FeCo8Se3S5 (I4mm)

This crystal was built from FeCo8S8 (Fm-3m) by replacing 37.5% of the S by Se in an ordered pattern.

How was it computed?
The geometry is from PBEsol (VASP, 450 eV cutoff) under symmetry constraints. Values from the machine-learned potential PET-OMat-S follow a separate relaxation.

Computing times, on virtual CPUs of a shared server
Method | k-points | One run
PBEsol (VASP) | 6×6×6 | 2.2 min on 8 CPUs
PET-OMat-S | n/a | under 1 s on 1 CPU
One run is the wall time to compute the 17-atom cell from scratch, at fixed geometry with those k-points, plus any analysis of its bands, orbitals and charges, which differs between methods.

The properties listed below are for a state with no moment on Co or Fe. The formation energy's elemental references include the S8 molecule. The density of states is a broadened average over interpolated bands, and can be 20% or more from the value at the Fermi level itself.

Where are the atoms?
data_FeCo8Se3S5
_symmetry_space_group_name_H-M 'I4mm'
_symmetry_Int_Tables_number 107
_cell_length_a 6.911
_cell_length_b 6.911
_cell_length_c 9.981
_cell_angle_alpha 90
_cell_angle_beta 90
_cell_angle_gamma 90
loop_
_atom_site_label
_atom_site_fract_x
_atom_site_fract_y
_atom_site_fract_z
Se1 0 0.5 0.2493
S1 0.2642 0.2642 0.0003
Se2 0 0 0.2692
S2 0 0 0.7394
Fe1 0 0 0.5064
Co1 0 0.2477 0.1174
Co2 0 0.2444 0.8789

What is known of its stability?
At 0 K, PET-OMat-S finds no imaginary vibration at the zone centre. Its PBEsol energy of mixing from FeCo8S8 and FeCo8Se8 in the Fm-3m structure is +36 meV/atom.

What does the calculation predict?
Property | Method and value
Formation energy (eV/atom) | PBEsol gives −0.470, PET-OMat-S gives −0.334
Volume per atom (Å³) | PBEsol gives 14.02, PET-OMat-S gives 14.88
Bulk modulus (GPa) | PET-OMat-S gives 122
Density of states within 0.4 eV of E_F (states/eV per atom) | PBEsol gives 0.50

It has no band gap in PBEsol, and the states at the Fermi level are mainly Co d.